Relaxed structures: Mo4ZnGaC2

In Mo4ZnGaC2, every Ga atom was replaced by Al, Si or In. Each began in the structure of Mo4ZnGaC2, and the atoms and the lattice relaxed within its symmetry.

Mo4ZnGaC2 (P-6m2), relaxed in PBEsol (our DFT code):
{"group": "P-6m2", "cell": {"a": 3.018, "c": 13.153}, "sites": [["C", "2i", "2/3", "1/3", 0.2505], ["Ga", "1d", "1/3", "2/3", 0.5], ["Mo", "2g", 0, 0, 0.3406], ["Mo", "2h", "1/3", "2/3", 0.1633], ["Zn", "1a", 0, 0, 0]]}

Mo4ZnGaC2 (P-6m2), relaxed in LDA (GPAW):
{"group": "P-6m2", "cell": {"a": 2.997, "c": 13.012}, "sites": [["C", "2i", "2/3", "1/3", 0.2499], ["Ga", "1d", "1/3", "2/3", 0.5], ["Mo", "2g", 0, 0, 0.3404], ["Mo", "2h", "1/3", "2/3", 0.1623], ["Zn", "1a", 0, 0, 0]]}

Mo4ZnGaC2 (P-6m2), relaxed in SOGGA11 (VASP):
{"group": "P-6m2", "cell": {"a": 3.063, "c": 13.322}, "sites": [["C", "2i", "2/3", "1/3", 0.2517], ["Ga", "1d", "1/3", "2/3", 0.5], ["Mo", "2g", 0, 0, 0.3392], ["Mo", "2h", "1/3", "2/3", 0.1676], ["Zn", "1a", 0, 0, 0]]}

Mo4ZnGaC2 (P-6m2), relaxed in r2SCAN+rVV10 (our DFT code):
{"group": "P-6m2", "cell": {"a": 3.03, "c": 13.164}, "sites": [["C", "2i", "2/3", "1/3", 0.2507], ["Ga", "1d", "1/3", "2/3", 0.5], ["Mo", "2g", 0, 0, 0.3415], ["Mo", "2h", "1/3", "2/3", 0.1631], ["Zn", "1a", 0, 0, 0]]}

Mo4ZnGaC2 (P-6m2), relaxed in HSE06 (our DFT code):
{"group": "P-6m2", "cell": {"a": 3.031, "c": 13.14}, "sites": [["C", "2i", "2/3", "1/3", 0.2516], ["Ga", "1d", "1/3", "2/3", 0.5], ["Mo", "2g", 0, 0, 0.3408], ["Mo", "2h", "1/3", "2/3", 0.1659], ["Zn", "1a", 0, 0, 0]]}

Mo4ZnAlC2 (P-6m2), relaxed in PBEsol (our DFT code):
{"group": "P-6m2", "cell": {"a": 3.003, "c": 13.312}, "sites": [["Al", "1d", "1/3", "2/3", 0.5], ["C", "2i", "2/3", "1/3", 0.249], ["Mo", "2g", 0, 0, 0.3385], ["Mo", "2h", "1/3", "2/3", 0.1618], ["Zn", "1a", 0, 0, 0]]}

Mo4ZnAlC2 (P-6m2), relaxed in SOGGA11 (VASP):
{"group": "P-6m2", "cell": {"a": 3.043, "c": 13.442}, "sites": [["Al", "1d", "1/3", "2/3", 0.5], ["C", "2i", "2/3", "1/3", 0.2515], ["Mo", "2g", 0, 0, 0.3394], ["Mo", "2h", "1/3", "2/3", 0.1668], ["Zn", "1a", 0, 0, 0]]}

Mo4ZnAlC2 (P-6m2), relaxed in HSE06 (our DFT code):
{"group": "P-6m2", "cell": {"a": 3.016, "c": 13.262}, "sites": [["Al", "1d", "1/3", "2/3", 0.5], ["C", "2i", "2/3", "1/3", 0.2505], ["Mo", "2g", 0, 0, 0.3394], ["Mo", "2h", "1/3", "2/3", 0.1647], ["Zn", "1a", 0, 0, 0]]}

Mo4ZnSiC2 (P-6m2), relaxed in PBEsol (our DFT code):
{"group": "P-6m2", "cell": {"a": 3.042, "c": 12.738}, "sites": [["C", "2i", "2/3", "1/3", 0.2562], ["Mo", "2g", 0, 0, 0.3515], ["Mo", "2h", "1/3", "2/3", 0.1693], ["Si", "1d", "1/3", "2/3", 0.5], ["Zn", "1a", 0, 0, 0]]}

Mo4ZnSiC2 (P-6m2), relaxed in SOGGA11 (VASP):
{"group": "P-6m2", "cell": {"a": 3.093, "c": 12.803}, "sites": [["C", "2i", "2/3", "1/3", 0.259], ["Mo", "2g", 0, 0, 0.3543], ["Mo", "2h", "1/3", "2/3", 0.1757], ["Si", "1d", "1/3", "2/3", 0.5], ["Zn", "1a", 0, 0, 0]]}

Mo4ZnSiC2 (P-6m2), relaxed in HSE06 (our DFT code):
{"group": "P-6m2", "cell": {"a": 3.054, "c": 12.738}, "sites": [["C", "2i", "2/3", "1/3", 0.2585], ["Mo", "2g", 0, 0, 0.3544], ["Mo", "2h", "1/3", "2/3", 0.1741], ["Si", "1d", "1/3", "2/3", 0.5], ["Zn", "1a", 0, 0, 0]]}

Mo4ZnInC2 (P-6m2), relaxed in PBEsol (our DFT code):
{"group": "P-6m2", "cell": {"a": 3.052, "c": 13.514}, "sites": [["C", "2i", "2/3", "1/3", 0.2404], ["In", "1d", "1/3", "2/3", 0.5], ["Mo", "2g", 0, 0, 0.3253], ["Mo", "2h", "1/3", "2/3", 0.1566], ["Zn", "1a", 0, 0, 0]]}

Mo4ZnInC2 (P-6m2), relaxed in LDA (GPAW):
{"group": "P-6m2", "cell": {"a": 3.031, "c": 13.354}, "sites": [["C", "2i", "2/3", "1/3", 0.24], ["In", "1d", "1/3", "2/3", 0.5], ["Mo", "2g", 0, 0, 0.3253], ["Mo", "2h", "1/3", "2/3", 0.1556], ["Zn", "1a", 0, 0, 0]]}

Mo4ZnInC2 (P-6m2), relaxed in SOGGA11 (VASP):
{"group": "P-6m2", "cell": {"a": 3.096, "c": 13.75}, "sites": [["C", "2i", "2/3", "1/3", 0.2412], ["In", "1d", "1/3", "2/3", 0.5], ["Mo", "2g", 0, 0, 0.3233], ["Mo", "2h", "1/3", "2/3", 0.1601], ["Zn", "1a", 0, 0, 0]]}

Mo4ZnInC2 (P-6m2), relaxed in r2SCAN+rVV10 (our DFT code):
{"group": "P-6m2", "cell": {"a": 3.063, "c": 13.549}, "sites": [["C", "2i", "2/3", "1/3", 0.2403], ["In", "1d", "1/3", "2/3", 0.5], ["Mo", "2g", 0, 0, 0.3255], ["Mo", "2h", "1/3", "2/3", 0.1561], ["Zn", "1a", 0, 0, 0]]}

Mo4ZnInC2 (P-6m2), relaxed in HSE06 (our DFT code):
{"group": "P-6m2", "cell": {"a": 3.06, "c": 13.545}, "sites": [["C", "2i", "2/3", "1/3", 0.2411], ["In", "1d", "1/3", "2/3", 0.5], ["Mo", "2g", 0, 0, 0.3249], ["Mo", "2h", "1/3", "2/3", 0.1586], ["Zn", "1a", 0, 0, 0]]}

Mo4ZnSiC2 (P-6m2), held on the lattice of Mo4ZnGaC2, relaxed in r2SCAN (our DFT code):
{"group": "P-6m2", "cell": {"a": 3.039, "c": 13.188}, "sites": [["C", "2i", "2/3", "1/3", 0.2584], ["Mo", "2g", 0, 0, 0.3536], ["Mo", "2h", "1/3", "2/3", 0.1724], ["Si", "1d", "1/3", "2/3", 0.5], ["Zn", "1a", 0, 0, 0]]}

Mo4ZnSiC2 (P-6m2), held on the lattice of Mo4ZnGaC2, relaxed in PBEsol (our DFT code):
{"group": "P-6m2", "cell": {"a": 3.018, "c": 13.153}, "sites": [["C", "2i", "2/3", "1/3", 0.2578], ["Mo", "2g", 0, 0, 0.3519], ["Mo", "2h", "1/3", "2/3", 0.1712], ["Si", "1d", "1/3", "2/3", 0.5], ["Zn", "1a", 0, 0, 0]]}

Mo4ZnSiC2 (P-6m2), held on the lattice of Mo4ZnGaC2, relaxed in SOGGA11 (VASP):
{"group": "P-6m2", "cell": {"a": 3.063, "c": 13.323}, "sites": [["C", "2i", "2/3", "1/3", 0.2612], ["Mo", "2g", 0, 0, 0.3542], ["Mo", "2h", "1/3", "2/3", 0.1782], ["Si", "1d", "1/3", "2/3", 0.5], ["Zn", "1a", 0, 0, 0]]}

Mo4ZnSiC2 (P-6m2), held on the lattice of Mo4ZnGaC2, relaxed in HSE06 (our DFT code):
{"group": "P-6m2", "cell": {"a": 3.031, "c": 13.14}, "sites": [["C", "2i", "2/3", "1/3", 0.2602], ["Mo", "2g", 0, 0, 0.3543], ["Mo", "2h", "1/3", "2/3", 0.176], ["Si", "1d", "1/3", "2/3", 0.5], ["Zn", "1a", 0, 0, 0]]}
